Relaxed structures: Sb3Ga3N5As

Biaxial strain was applied to Sb3Ga3N5As in the (0001) plane. Positive strain is tensile. Indices refer to the conventional cell of the ordered crystal (P3m1). The atoms and the rest of the lattice relaxed, so that the only stress is the imposed one.

Sb3Ga3N5As (P3m1), unstable to distortion according to a learned potential, relaxed in r2SCAN+D3(BJ) (VASP):
{"group": "P3m1", "cell": {"a": 3.244, "c": 22.934}, "sites": [["As", "1b", "1/3", "2/3", 0.7868], ["Ga", "1b", "1/3", "2/3", 0.3388], ["Ga", "1b", "1/3", "2/3", 0.6511], ["Ga", "1c", "2/3", "1/3", 0.8537], ["N", "1b", "1/3", "2/3", 0.1281], ["N", "1b", "1/3", "2/3", 0.4354], ["N", "1c", "2/3", "1/3", 0.3293], ["N", "1c", "2/3", "1/3", 0.6467], ["N", "1c", "2/3", "1/3", 0.9362], ["Sb", "1b", "1/3", "2/3", 0.9903], ["Sb", "1c", "2/3", "1/3", 0.1728], ["Sb", "1c", "2/3", "1/3", 0.4808]]}

Sb3Ga3N5As (P3m1), -0.5% biaxial strain in the (0001) plane, relaxed in r2SCAN+D3(BJ) (VASP):
{"group": "P3m1", "cell": {"a": 3.227, "c": 22.995}, "sites": [["As", "1b", "1/3", "2/3", 0.7865], ["Ga", "1b", "1/3", "2/3", 0.3389], ["Ga", "1b", "1/3", "2/3", 0.651], ["Ga", "1c", "2/3", "1/3", 0.854], ["N", "1b", "1/3", "2/3", 0.128], ["N", "1b", "1/3", "2/3", 0.4355], ["N", "1c", "2/3", "1/3", 0.3291], ["N", "1c", "2/3", "1/3", 0.6467], ["N", "1c", "2/3", "1/3", 0.9361], ["Sb", "1b", "1/3", "2/3", 0.9904], ["Sb", "1c", "2/3", "1/3", 0.1728], ["Sb", "1c", "2/3", "1/3", 0.4812]]}

Sb3Ga3N5As (P3m1), -0.5% biaxial strain in the (0001) plane, relaxed in rev-vdW-DF2 (VASP):
{"group": "P3m1", "cell": {"a": 3.254, "c": 22.862}, "sites": [["As", "1b", "1/3", "2/3", 0.7876], ["Ga", "1b", "1/3", "2/3", 0.3359], ["Ga", "1b", "1/3", "2/3", 0.6493], ["Ga", "1c", "2/3", "1/3", 0.8582], ["N", "1b", "1/3", "2/3", 0.1269], ["N", "1b", "1/3", "2/3", 0.4318], ["N", "1c", "2/3", "1/3", 0.3243], ["N", "1c", "2/3", "1/3", 0.6452], ["N", "1c", "2/3", "1/3", 0.9411], ["Sb", "1b", "1/3", "2/3", 0.9967], ["Sb", "1c", "2/3", "1/3", 0.1737], ["Sb", "1c", "2/3", "1/3", 0.4792]]}

Sb3Ga3N5As (P3m1), +0.5% biaxial strain in the (0001) plane, relaxed in r2SCAN+D3(BJ) (VASP):
{"group": "P3m1", "cell": {"a": 3.26, "c": 22.873}, "sites": [["As", "1b", "1/3", "2/3", 0.7868], ["Ga", "1b", "1/3", "2/3", 0.339], ["Ga", "1b", "1/3", "2/3", 0.6514], ["Ga", "1c", "2/3", "1/3", 0.8532], ["N", "1b", "1/3", "2/3", 0.1283], ["N", "1b", "1/3", "2/3", 0.4354], ["N", "1c", "2/3", "1/3", 0.3297], ["N", "1c", "2/3", "1/3", 0.6468], ["N", "1c", "2/3", "1/3", 0.9362], ["Sb", "1b", "1/3", "2/3", 0.9899], ["Sb", "1c", "2/3", "1/3", 0.1728], ["Sb", "1c", "2/3", "1/3", 0.4806]]}

Sb3Ga3N5As (P3m1), +0.5% biaxial strain in the (0001) plane, relaxed in rev-vdW-DF2 (VASP):
{"group": "P3m1", "cell": {"a": 3.286, "c": 22.711}, "sites": [["As", "1b", "1/3", "2/3", 0.7874], ["Ga", "1b", "1/3", "2/3", 0.3363], ["Ga", "1b", "1/3", "2/3", 0.6495], ["Ga", "1c", "2/3", "1/3", 0.857], ["N", "1b", "1/3", "2/3", 0.1275], ["N", "1b", "1/3", "2/3", 0.4322], ["N", "1c", "2/3", "1/3", 0.3251], ["N", "1c", "2/3", "1/3", 0.645], ["N", "1c", "2/3", "1/3", 0.9409], ["Sb", "1b", "1/3", "2/3", 0.9959], ["Sb", "1c", "2/3", "1/3", 0.1739], ["Sb", "1c", "2/3", "1/3", 0.4792]]}

Sb3Ga3N5As (P3m1), +1% biaxial strain in the (0001) plane, relaxed in r2SCAN+D3(BJ) (VASP):
{"group": "P3m1", "cell": {"a": 3.276, "c": 22.792}, "sites": [["As", "1b", "1/3", "2/3", 0.7869], ["Ga", "1b", "1/3", "2/3", 0.3389], ["Ga", "1b", "1/3", "2/3", 0.6513], ["Ga", "1c", "2/3", "1/3", 0.853], ["N", "1b", "1/3", "2/3", 0.1286], ["N", "1b", "1/3", "2/3", 0.4353], ["N", "1c", "2/3", "1/3", 0.3298], ["N", "1c", "2/3", "1/3", 0.6466], ["N", "1c", "2/3", "1/3", 0.9364], ["Sb", "1b", "1/3", "2/3", 0.9899], ["Sb", "1c", "2/3", "1/3", 0.173], ["Sb", "1c", "2/3", "1/3", 0.4803]]}

Sb3Ga3N5As (P3m1), +1% biaxial strain in the (0001) plane, relaxed in rev-vdW-DF2 (VASP):
{"group": "P3m1", "cell": {"a": 3.303, "c": 22.624}, "sites": [["As", "1b", "1/3", "2/3", 0.7874], ["Ga", "1b", "1/3", "2/3", 0.3364], ["Ga", "1b", "1/3", "2/3", 0.6497], ["Ga", "1c", "2/3", "1/3", 0.8564], ["N", "1b", "1/3", "2/3", 0.1278], ["N", "1b", "1/3", "2/3", 0.4323], ["N", "1c", "2/3", "1/3", 0.3253], ["N", "1c", "2/3", "1/3", 0.6449], ["N", "1c", "2/3", "1/3", 0.9409], ["Sb", "1b", "1/3", "2/3", 0.9957], ["Sb", "1c", "2/3", "1/3", 0.1741], ["Sb", "1c", "2/3", "1/3", 0.479]]}

Sb3Ga3N5As (P3m1), +1% biaxial strain in the (0001) plane, other dimensions held, relaxed in r2SCAN+D3(BJ) (VASP):
{"group": "P3m1", "cell": {"a": 3.276, "c": 22.974}, "sites": [["As", "1b", "1/3", "2/3", 0.7876], ["Ga", "1b", "1/3", "2/3", 0.3393], ["Ga", "1b", "1/3", "2/3", 0.6514], ["Ga", "1c", "2/3", "1/3", 0.8532], ["N", "1b", "1/3", "2/3", 0.1286], ["N", "1b", "1/3", "2/3", 0.4352], ["N", "1c", "2/3", "1/3", 0.3304], ["N", "1c", "2/3", "1/3", 0.647], ["N", "1c", "2/3", "1/3", 0.936], ["Sb", "1b", "1/3", "2/3", 0.9892], ["Sb", "1c", "2/3", "1/3", 0.1725], ["Sb", "1c", "2/3", "1/3", 0.4798]]}

Sb3Ga3N5As (P3m1), +1% biaxial strain in the (0001) plane, other dimensions held, relaxed in rev-vdW-DF2 (VASP):
{"group": "P3m1", "cell": {"a": 3.303, "c": 22.795}, "sites": [["As", "1b", "1/3", "2/3", 0.7882], ["Ga", "1b", "1/3", "2/3", 0.3364], ["Ga", "1b", "1/3", "2/3", 0.65], ["Ga", "1c", "2/3", "1/3", 0.8568], ["N", "1b", "1/3", "2/3", 0.1277], ["N", "1b", "1/3", "2/3", 0.432], ["N", "1c", "2/3", "1/3", 0.3257], ["N", "1c", "2/3", "1/3", 0.6455], ["N", "1c", "2/3", "1/3", 0.9407], ["Sb", "1b", "1/3", "2/3", 0.9951], ["Sb", "1c", "2/3", "1/3", 0.1735], ["Sb", "1c", "2/3", "1/3", 0.4783]]}
